Relaxed structures: TiTaO4

A uniaxial stress strained TiTaO4 along [100]. Positive strain is tensile. The atoms and the rest of the lattice relaxed, so that the only stress is the imposed one.

TiTaO4 (I-4m2), -1.5% uniaxial strain along [100], spin-polarized, relaxed in PBE (VASP):
{"group": "Imm2", "cell": {"a": 3.869, "b": 3.961, "c": 9.966}, "sites": [["O", "2a", 0, 0, 0.0485], ["O", "2a", 0, 0, 0.4529], ["O", "2b", 0, 0.5, 0.2112], ["O", "2b", 0, 0.5, 0.7885], ["Ta", "2a", 0, 0, 0.2469], ["Ti", "2b", 0, 0.5, 0.0021]]}

TiTaO4 (I-4m2), +1.5% uniaxial strain along [100], spin-polarized, relaxed in PBE (VASP):
{"group": "Imm2", "cell": {"a": 3.895, "b": 3.987, "c": 9.836}, "sites": [["O", "2a", 0, 0, 0.2129], ["O", "2a", 0, 0, 0.7871], ["O", "2b", 0, 0.5, 0.0457], ["O", "2b", 0, 0.5, 0.4548], ["Ta", "2b", 0, 0.5, 0.2468], ["Ti", "2a", 0, 0, 0.0027]]}

TiTaO4 (I-4m2), +3% uniaxial strain along [100], spin-polarized, relaxed in PBE (VASP):
{"group": "Imm2", "cell": {"a": 3.879, "b": 4.046, "c": 9.588}, "sites": [["O", "2a", 0, 0, 0.2187], ["O", "2a", 0, 0, 0.7842], ["O", "2b", 0, 0.5, 0.0371], ["O", "2b", 0, 0.5, 0.4591], ["Ta", "2b", 0, 0.5, 0.2431], ["Ti", "2a", 0, 0, 0.0077]]}

TiTaO4 (I-4m2), +3% uniaxial strain along [100], other dimensions held, spin-polarized, relaxed in PBE (VASP):
{"group": "Imm2", "cell": {"a": 3.928, "b": 4.046, "c": 9.895}, "sites": [["O", "2a", 0, 0, 0.2124], ["O", "2a", 0, 0, 0.7865], ["O", "2b", 0, 0.5, 0.0475], ["O", "2b", 0, 0.5, 0.4538], ["Ta", "2b", 0, 0.5, 0.2465], ["Ti", "2a", 0, 0, 0.0032]]}
